Relaxed structures: Ba2CaPt7B2

One point defect at a time was put into Ba2CaPt7B2: Pt vacancy (12-fold site); Ca-on-Pt antisite (13-fold site). The perfect cell has 36 atoms. Its lattice was held, and the atoms relaxed.

A neutral Pt vacancy (12-fold site) in Ba2CaPt7B2 (C2/m), 36-atom cell, relaxed in r2SCAN:
{"group": "C2/m", "cell": {"a": 9.688, "b": 16.781, "c": 8.541, "beta": 112.22}, "sites": [["B", "4i", 0.1717, 0.5, 0.0083], ["B", "8j", 0.1679, 0.1674, 0.0048], ["Ba", "4i", 0.1454, 0, 0.4245], ["Ba", "8j", 0.1397, 0.3343, 0.4252], ["Ca", "2a", 0, 0, 0], ["Ca", "4g", 0, 0.3325, 0], ["Pt", "4h", 0, 0.1664, 0.5], ["Pt", "4i", 0.0603, 0.5, 0.1843], ["Pt", "8j", 0.0604, 0.1662, 0.1864], ["Pt", "8j", 0.1856, 0.0842, 0.8076], ["Pt", "8j", 0.1876, 0.2492, 0.8134], ["Pt", "8j", 0.1895, 0.4169, 0.8211]]}

A neutral Pt vacancy (12-fold site) in Ba2CaPt7B2 (C2/m), 36-atom cell, relaxed in PBEsol:
{"group": "C2/m", "cell": {"a": 9.621, "b": 16.665, "c": 8.43, "beta": 112.36}, "sites": [["B", "4i", 0.1708, 0.5, 0.5072], ["B", "8j", 0.168, 0.1672, 0.5043], ["Ba", "4i", 0.1457, 0, 0.9255], ["Ba", "8j", 0.1401, 0.3344, 0.9263], ["Ca", "2c", 0, 0, 0.5], ["Ca", "4h", 0, 0.3325, 0.5], ["Pt", "4g", 0, 0.1668, 0], ["Pt", "4i", 0.0611, 0.5, 0.6868], ["Pt", "8j", 0.0609, 0.1662, 0.6887], ["Pt", "8j", 0.1851, 0.0841, 0.3055], ["Pt", "8j", 0.1869, 0.2491, 0.3111], ["Pt", "8j", 0.1886, 0.4169, 0.3182]]}
